Relaxed structures: Ag2HgSnSSe3

In Ag2HgSnSSe3, one Hg atom in 4 was replaced by Cd or In. All runs used one cell of 32 atoms, in which the atoms and the lattice relaxed.

Ag2HgSnSSe3 (Cm), relaxed in r2SCAN:
{"group": "Cm", "cell": {"a": 8.376, "b": 8.494, "c": 7.41, "beta": 124.22}, "sites": [["Ag", "4b", 0.4939, 0.2674, 0.0005], ["Hg", "2a", 0.001, 0.5, 0.4839], ["S", "2a", 0.12, 0, 0.2526], ["Se", "2a", 0.1299, 0.5, 0.2254], ["Se", "4b", 0.1149, 0.241, 0.7366], ["Sn", "2a", 0.0003, 0, 0.4858]]}

Ag2HgSnSSe3 (Cm), relaxed in r2SCAN+D3(BJ)-ATM:
{"group": "Cm", "cell": {"a": 8.332, "b": 8.449, "c": 7.375, "beta": 124.2}, "sites": [["Ag", "4b", 0.4907, 0.2687, 0.0008], ["Hg", "2a", 0.0055, 0.5, 0.4834], ["S", "2a", 0.1235, 0, 0.2542], ["Se", "2a", 0.1308, 0.5, 0.2226], ["Se", "4b", 0.1128, 0.2415, 0.7371], ["Sn", "2a", 0.0021, 0, 0.4861]]}

Cd substituting for Hg in Ag2HgSnSSe3 (Cm), 1 in 4, relaxed in r2SCAN:
32
Lattice="0 8.4822 0 -8.3345 -4.2411 6.1451 8.401 -4.2411 6.1172" pbc="T T T"
Se 0.152 4.241 1.388
S -0.044 0 1.557
Sn -2.024 0 2.986
Cd 2.129 0 2.958
Hg -2.002 4.241 2.975
Sn 2.174 4.241 2.978
Se 2.095 -2.187 4.5
Se -2.099 -2.044 4.524
Se -2.099 2.044 4.524
Se 2.095 2.187 4.5
Ag -0.014 -2.266 6.127
Ag 8.366 -2.265 6.12
Ag 4.17 -1.967 6.12
Ag 4.17 1.967 6.12
Ag -0.014 2.266 6.127
Ag 8.366 2.265 6.12
Ag -4.206 -1.987 6.155
Ag -4.206 1.987 6.155
Se 4.369 -4.241 7.5
Se 0.186 0 7.512
Se -4.026 -4.241 7.554
S -0.022 -4.241 7.675
S -4.193 0 7.686
S 4.176 0 7.672
Sn -1.987 -4.241 9.115
Hg 2.207 -4.241 9.08
Hg -1.968 0 9.101
Sn 2.205 0 9.103
Se 2.131 -6.435 10.638
Se 2.131 -2.047 10.638
Se -2.05 -6.287 10.653
Se -2.05 -2.196 10.653

Cd substituting for Hg in Ag2HgSnSSe3 (Cm), 1 in 4, relaxed in PBEsol:
32
Lattice="0 8.4484 0 -8.2904 -4.2242 6.0135 8.3616 -4.2242 5.993" pbc="T T T"
Ag -0.011 1.98 0.011
Ag -0.011 6.468 0.011
Se 0.115 4.224 1.332
S -0.035 0 1.481
Sn -2.021 0 2.924
Cd 2.099 0 2.895
Hg -2.036 4.224 2.904
Sn 2.151 4.224 2.916
Se 2.099 -2.159 4.442
Se 2.099 2.159 4.442
Se -2.072 -2.057 4.462
Se -2.072 2.057 4.462
Ag 0.01 -2.242 6.004
Ag -4.159 -1.99 6.027
Ag 4.175 -1.976 5.996
Ag -4.159 1.99 6.027
Ag 4.175 1.976 5.996
Ag 0.01 2.242 6.004
Se 4.318 -4.224 7.32
Se 0.151 0 7.331
Se -4.029 -4.224 7.366
S -0.011 -4.224 7.466
S -4.166 0 7.477
S 4.16 0 7.463
Sn -1.979 -4.224 8.927
Hg 2.162 -4.224 8.888
Hg -1.998 0 8.907
Sn 2.186 0 8.915
Se 2.139 -6.39 10.452
Se -2.019 -6.282 10.466
Se -2.019 -2.167 10.466
Se 2.139 -2.059 10.452

Cd substituting for Hg in Ag2HgSnSSe3 (Cm), 1 in 4, relaxed in r2SCAN+D3(BJ)-ATM:
32
Lattice="0 8.4415 0 -8.2929 -4.2208 6.1169 8.3603 -4.2208 6.0907" pbc="T T T"
Se 0.165 4.221 1.368
S -0.031 0 1.554
Cd 2.137 0 2.943
Sn -2.008 0 2.974
Hg -1.963 4.221 2.96
Sn 2.172 4.221 2.966
Se 2.074 -2.173 4.483
Se -2.102 -2.038 4.507
Se -2.102 2.038 4.507
Se 2.074 2.173 4.483
Ag -0.031 -2.264 6.1
Ag 8.308 -2.262 6.094
Ag -4.203 -1.971 6.13
Ag 4.133 -1.948 6.095
Ag 4.133 1.948 6.095
Ag -4.203 1.971 6.13
Ag -0.031 2.264 6.1
Ag 8.308 2.262 6.094
Se -3.996 -4.221 7.51
Se 4.36 -4.221 7.452
Se 0.199 0 7.463
S -0.006 -4.221 7.646
S 4.174 0 7.646
S -4.155 0 7.657
Hg 2.223 -4.221 9.036
Sn -1.97 -4.221 9.077
Hg -1.928 0 9.056
Sn 2.203 0 9.064
Se 2.11 -6.4 10.593
Se -2.051 -6.261 10.609
Se -2.051 -2.181 10.609
Se 2.11 -2.041 10.593

In substituting for Hg in Ag2HgSnSSe3 (Cm), 1 in 4, relaxed in r2SCAN:
32
Lattice="0 8.601 0 -8.3052 -4.3005 6.132 8.3696 -4.3005 6.1014" pbc="T T T"
Ag 0.006 2.004 0.01
Ag 0.006 6.597 0.01
Se 0.111 4.3 1.339
S -0.005 0 1.561
Sn 2.153 4.3 2.922
Sn -2.047 0 3.017
In 2.093 0 3.014
Hg -2.015 4.3 2.972
Se 2.096 -2.178 4.477
Se -2.077 -2.091 4.508
Se -2.077 2.091 4.508
Se 2.096 2.178 4.477
Ag -0.007 -2.266 6.149
Ag -4.183 -2.026 6.142
Ag 4.185 -1.996 6.135
Ag -4.183 2.026 6.142
Ag 4.185 1.996 6.135
Ag -0.007 2.266 6.149
Se 4.351 -4.3 7.452
Se 0.159 0 7.495
Se -4.088 -4.3 7.556
S -0.052 -4.3 7.613
S -4.17 0 7.615
S 4.152 0 7.637
Sn -1.974 -4.3 9.13
Hg 2.175 -4.3 9.06
Hg -1.99 0 9.096
Sn 2.185 0 9.079
Se 2.135 -6.524 10.584
Se -2.034 -6.388 10.627
Se -2.034 -2.213 10.627
Se 2.135 -2.077 10.584

In substituting for Hg in Ag2HgSnSSe3 (Cm), 1 in 4, relaxed in PBEsol:
32
Lattice="0 8.5254 0 -8.2973 -4.2627 6.0008 8.3646 -4.2627 5.9749" pbc="T T T"
Ag 0.021 1.996 0.017
Ag 0.021 6.53 0.017
Se 0.084 4.263 1.298
S -0.001 0 1.481
Sn -2.054 0 2.945
In 2.088 0 2.927
Hg -2.042 4.263 2.909
Sn 2.149 4.263 2.862
Se 2.101 -2.152 4.433
Se 2.101 2.152 4.433
Se -2.082 -2.092 4.458
Se -2.082 2.092 4.458
Ag -0.003 -2.238 6.004
Ag -4.178 -2.013 6.018
Ag 4.196 -1.985 5.993
Ag -4.178 2.013 6.018
Ag 4.196 1.985 5.993
Ag -0.003 2.238 6.004
Se 4.311 -4.263 7.266
Se 0.138 0 7.317
Se -4.082 -4.263 7.357
S -0.019 -4.263 7.408
S -4.149 0 7.429
S 4.162 0 7.443
Hg 2.151 -4.263 8.834
Sn -1.959 -4.263 8.932
Hg -2.004 0 8.904
Sn 2.183 0 8.891
Se -2.011 -6.351 10.449
Se 2.141 -6.441 10.398
Se -2.011 -2.175 10.449
Se 2.141 -2.085 10.398

In substituting for Hg in Ag2HgSnSSe3 (Cm), 1 in 4, relaxed in r2SCAN+D3(BJ)-ATM:
32
Lattice="0 8.5705 0 -8.2621 -4.2852 6.102 8.3228 -4.2852 6.067" pbc="T T T"
Ag -0.011 1.988 0.009
Ag -0.011 6.583 0.009
Se 0.126 4.285 1.314
S -0.001 0 1.553
Sn 2.153 4.285 2.905
Sn -2.034 0 3.005
In 2.091 0 3
Hg -1.971 4.285 2.954
Se 2.07 -2.172 4.455
Se -2.08 -2.089 4.487
Se -2.08 2.089 4.487
Se 2.07 2.172 4.455
Ag -0.025 -2.266 6.12
Ag -4.175 -2.019 6.118
Ag 4.14 -1.983 6.105
Ag -4.175 2.019 6.118
Ag 4.14 1.983 6.105
Ag -0.025 2.266 6.12
Se 4.334 -4.285 7.396
Se 0.171 0 7.439
Se -4.061 -4.285 7.512
S -0.039 -4.285 7.578
S -4.131 0 7.576
S 4.146 0 7.6
Hg 2.187 -4.285 9.01
Hg -1.951 0 9.046
Sn 2.182 0 9.034
Sn -1.958 -4.285 9.087
Se 2.111 -6.497 10.53
Se 2.111 -2.073 10.53
Se -2.041 -6.37 10.574
Se -2.041 -2.201 10.574
